Relaxed structures: K3NaTe2O6

In K3NaTe2O6, a fraction x of the Te atoms was replaced by Se. Every composition used one cell of 12 atoms with 2 of these sites, and the atoms and the lattice relaxed.

K3NaTe2O6 (P-3), relaxed in WC (GPAW):
{"group": "P-3", "cell": {"a": 6.106, "c": 6.726}, "sites": [["K", "1b", 0, 0, 0.5], ["K", "2d", "1/3", "2/3", 0.6116], ["Na", "1a", 0, 0, 0], ["O", "6g", 0.1, 0.7308, 0.2413], ["Te", "2d", "1/3", "2/3", 0.1121]]}

K3NaTe2O6 (P-3), relaxed in r2SCAN+D3(BJ) (VASP):
{"group": "P-3", "cell": {"a": 6.057, "c": 6.696}, "sites": [["K", "1b", 0, 0, 0.5], ["K", "2d", "1/3", "2/3", 0.6075], ["Na", "1a", 0, 0, 0], ["O", "6g", 0.104, 0.7377, 0.2394], ["Te", "2d", "1/3", "2/3", 0.1085]]}

K3NaTeSeO6 (P3), relaxed in WC (GPAW):
{"group": "P3", "cell": {"a": 6.051, "c": 6.702}, "sites": [["K", "1a", 0, 0, 0.5079], ["K", "1b", "1/3", "2/3", 0.614], ["K", "1c", "2/3", "1/3", 0.3661], ["Na", "1a", 0, 0, 0.016], ["O", "3d", 0.1109, 0.7473, 0.2463], ["O", "3d", 0.3822, 0.1177, 0.7582], ["Se", "1c", "2/3", "1/3", 0.8672], ["Te", "1b", "1/3", "2/3", 0.1151]]}

K3NaTeSeO6 (P3), relaxed in r2SCAN+D3(BJ) (VASP):
{"group": "P3", "cell": {"a": 5.989, "c": 6.65}, "sites": [["K", "1a", 0, 0, 0.5076], ["K", "1b", "1/3", "2/3", 0.6099], ["K", "1c", "2/3", "1/3", 0.371], ["Na", "1a", 0, 0, 0.0123], ["O", "3d", 0.1134, 0.7521, 0.2434], ["O", "3d", 0.3789, 0.1257, 0.7622], ["Se", "1c", "2/3", "1/3", 0.8726], ["Te", "1b", "1/3", "2/3", 0.1097]]}

K3NaSe2O6 (P-3), relaxed in PBEsol (VASP):
{"group": "P-3", "cell": {"a": 5.97, "c": 6.659}, "sites": [["K", "1b", 0, 0, 0.5], ["K", "2d", "1/3", "2/3", 0.6377], ["Na", "1a", 0, 0, 0], ["O", "6g", 0.1312, 0.7568, 0.2446], ["Se", "2d", "1/3", "2/3", 0.1334]]}

K3NaSe2O6 (P-3), relaxed in WC (GPAW):
{"group": "P-3", "cell": {"a": 5.975, "c": 6.671}, "sites": [["K", "1b", 0, 0, 0.5], ["K", "2d", "1/3", "2/3", 0.6388], ["Na", "1a", 0, 0, 0], ["O", "6g", 0.1311, 0.7564, 0.2455], ["Se", "2d", "1/3", "2/3", 0.135]]}

K3NaSe2O6 (P-3), relaxed in r2SCAN+D3(BJ) (VASP):
{"group": "P-3", "cell": {"a": 5.908, "c": 6.602}, "sites": [["K", "1b", 0, 0, 0.5], ["K", "2d", "1/3", "2/3", 0.6346], ["Na", "1a", 0, 0, 0], ["O", "6g", 0.1382, 0.7658, 0.2411], ["Se", "2d", "1/3", "2/3", 0.1288]]}
